Relaxed structures: CoSi

In CoSi, one Co atom in 16 was replaced by Ni or Ru. All runs used one cell of 32 atoms, in which the atoms and the lattice relaxed.

Ni substituting for Co in CoSi (Pm-3m), 1 in 16, spin-polarized, relaxed in PBE:
{"group": "Fm-3m", "cell": {"a": 11.15}, "sites": [["Co", "4b", 0, 0, 0.5], ["Co", "8c", 0.25, 0.25, 0.25], ["Co", "24d", 0, 0.25, 0.25], ["Co", "24e", 0, 0, 0.252], ["Ni", "4a", 0, 0, 0], ["Si", "32f", 0.125, 0.125, 0.375], ["Si", "32f", 0.1251, 0.1251, 0.1251]]}

Ru substituting for Co in CoSi (Pm-3m), 1 in 16, spin-polarized, relaxed in PBE:
{"group": "Fm-3m", "cell": {"a": 11.191}, "sites": [["Co", "4b", 0, 0, 0.5], ["Co", "8c", 0.25, 0.25, 0.25], ["Co", "24d", 0, 0.25, 0.25], ["Co", "24e", 0, 0, 0.2518], ["Ru", "4a", 0, 0, 0], ["Si", "32f", 0.1249, 0.1249, 0.3751], ["Si", "32f", 0.1279, 0.1279, 0.1279]]}
